Relaxed structures: Zr4PtSi

One point defect at a time was put into Zr4PtSi: Pt-on-Zr antisite; Pt interstitial. The perfect cell has 24 atoms. Its lattice was held, and the atoms relaxed.

Zr4PtSi (P4/mcc), relaxed in r2SCAN+rVV10+SOC:
{"group": "P4/mcc", "cell": {"a": 6.631, "c": 5.382}, "sites": [["Pt", "2a", 0, 0, 0.25], ["Si", "2c", 0.5, 0.5, 0.25], ["Zr", "8m", 0.1609, 0.3429, 0]]}

A neutral Pt-on-Zr antisite in Zr4PtSi (P4/mcc), 24-atom cell, relaxed in r2SCAN:
24
Lattice="6.6461 0 5.4125 0 6.6461 5.4125 -6.6461 0 5.4125" pbc="T T T"
Pt -0.005 0.068 1.322
Zr -1.107 2.241 2.727
Zr -2.25 1.034 5.413
Zr 4.31 1.052 5.413
Zr 1.05 2.278 5.413
Zr -1.09 4.366 5.413
Si -3.336 3.319 6.728
Si 3.323 3.316 6.74
Zr 1.041 4.403 8.038
Zr -4.417 1.108 8.052
Zr -1.107 2.241 8.098
Zr -2.276 5.573 8.111
Zr 4.37 5.573 8.127
Zr 2.229 1.108 8.186
Zr -5.605 4.403 8.2
Pt -0.005 0.068 9.503
Si -3.323 3.316 9.498
Si 3.31 3.319 9.509
Pt 0.003 6.595 9.475
Pt 1.278 2.471 10.825
Zr -0.955 4.181 10.825
Zr 2.251 5.544 10.825
Zr -4.338 5.582 10.825
Pt 0.003 6.595 12.175

A neutral Pt-on-Zr antisite in Zr4PtSi (P4/mcc), 24-atom cell, relaxed in PBEsol:
24
Lattice="6.586 0 5.3559 0 6.586 5.3559 -6.586 0 5.3559" pbc="T T T"
Pt 0.002 0.065 1.312
Zr -2.236 1.034 5.356
Zr 4.271 1.044 5.356
Zr 1.037 2.256 5.356
Zr -1.077 4.327 5.356
Si -3.306 3.288 6.666
Si 3.292 3.293 6.672
Zr -4.367 1.092 7.981
Zr -1.09 2.229 8.022
Zr 5.496 2.229 8.046
Zr 1.03 4.354 7.961
Zr -2.259 5.529 8.022
Zr 4.327 5.529 8.045
Zr 2.219 1.092 8.087
Zr -5.556 4.354 8.106
Pt 0.002 0.065 9.4
Si -3.294 3.293 9.396
Si 3.28 3.288 9.401
Pt -0.006 6.538 9.377
Pt 1.254 2.412 10.712
Zr -0.945 4.146 10.712
Zr -4.299 5.541 10.712
Zr 2.232 5.496 10.712
Pt -0.006 6.538 12.047

A neutral Pt-on-Zr antisite in Zr4PtSi (P4/mcc), 24-atom cell, relaxed in r2SCAN+rVV10+SOC:
24
Lattice="6.6314 0 5.3817 0 6.6314 5.3817 -6.6314 0 5.3817" pbc="T T T"
Pt -0.001 0.067 1.314
Zr -1.099 2.236 2.707
Zr -2.246 1.03 5.382
Zr 4.305 1.049 5.382
Zr 1.046 2.275 5.382
Zr -1.085 4.357 5.382
Si -3.329 3.309 6.692
Si 3.314 3.31 6.705
Zr -4.408 1.101 8.01
Zr 1.036 4.39 7.999
Zr 2.224 1.101 8.135
Zr -1.099 2.236 8.056
Zr -5.596 4.39 8.146
Zr -2.269 5.564 8.061
Zr 4.362 5.564 8.084
Pt -0.001 0.067 9.449
Si -3.317 3.31 9.44
Pt 0.002 6.584 9.422
Si 3.303 3.309 9.453
Pt 1.268 2.458 10.763
Zr -0.957 4.184 10.763
Zr 2.245 5.533 10.763
Zr -4.333 5.57 10.763
Pt 0.002 6.584 12.105

A neutral Pt interstitial in Zr4PtSi (P4/mcc), 24-atom cell, relaxed in r2SCAN:
25
Lattice="6.6461 0 5.4125 0 6.6461 5.4125 -6.6461 0 5.4125" pbc="T T T"
Pt 0.018 0.131 1.31
Zr 2.278 1.07 2.732
Pt -0.031 0.011 4.015
Zr -0.999 4.259 5.132
Zr 4.394 1.116 5.27
Zr 1.131 2.264 5.327
Zr -2.092 1.287 5.582
Si -3.45 3.296 6.686
Si 3.384 3.256 6.75
Zr -1.971 5.304 7.508
Zr 2.307 1.04 7.98
Zr -1.039 2.292 8.13
Zr 5.609 2.29 8.074
Zr -5.524 4.385 8.107
Zr 1.083 4.253 8.195
Pt 0.047 0.016 9.418
Si 3.34 3.252 9.395
Si -3.297 3.377 9.43
Pt -2.948 6.043 9.584
Zr 1.08 2.266 10.748
Zr 2.288 5.587 10.674
Zr -0.993 4.356 10.758
Zr -4.707 5.343 11.136
Pt 0.07 6.615 12.146
Zr -2.263 5.579 13.469

A neutral Pt interstitial in Zr4PtSi (P4/mcc), 24-atom cell, relaxed in PBEsol:
25
Lattice="6.586 0 5.3559 0 6.586 5.3559 -6.586 0 5.3559" pbc="T T T"
Pt 0.012 0.14 1.295
Zr 2.26 1.059 2.702
Pt -0.038 0.004 3.974
Zr -0.989 4.22 5.072
Zr 4.343 1.107 5.215
Zr 1.126 2.242 5.271
Zr -2.069 1.299 5.529
Si -3.435 3.267 6.62
Si 3.347 3.223 6.683
Zr -1.957 5.248 7.407
Zr 2.296 1.017 7.906
Zr -1.032 2.277 8.044
Zr 5.556 2.274 7.994
Zr -5.472 4.351 8.026
Zr 1.067 4.219 8.108
Pt 0.038 0.017 9.316
Si 3.307 3.227 9.293
Si -3.268 3.349 9.331
Pt -2.882 5.973 9.502
Zr 1.077 2.241 10.626
Zr 2.27 5.538 10.565
Zr -0.971 4.297 10.663
Zr -4.669 5.296 11.02
Pt 0.07 6.558 12.017
Zr -2.251 5.531 13.312

A neutral Pt interstitial in Zr4PtSi (P4/mcc), 24-atom cell, relaxed in r2SCAN+rVV10+SOC:
25
Lattice="6.6314 0 5.3817 0 6.6314 5.3817 -6.6314 0 5.3817" pbc="T T T"
Pt 0.018 0.13 1.303
Zr 2.273 1.064 2.716
Pt -0.035 0.008 3.992
Zr -0.994 4.252 5.105
Zr 4.383 1.112 5.241
Zr 1.126 2.258 5.297
Zr -2.087 1.289 5.553
Si 3.373 3.247 6.712
Si -3.446 3.289 6.65
Zr -1.968 5.291 7.457
Zr 2.304 1.03 7.941
Zr 5.596 2.282 8.028
Zr -1.035 2.286 8.082
Zr 1.077 4.247 8.144
Zr -5.513 4.381 8.06
Si 3.332 3.247 9.342
Pt 0.042 0.016 9.364
Si -3.29 3.373 9.375
Pt -2.925 6.026 9.535
Zr 2.281 5.577 10.613
Zr 1.079 2.256 10.687
Zr -0.988 4.344 10.701
Zr -4.693 5.336 11.069
Pt 0.07 6.601 12.077
Zr -2.258 5.569 13.388
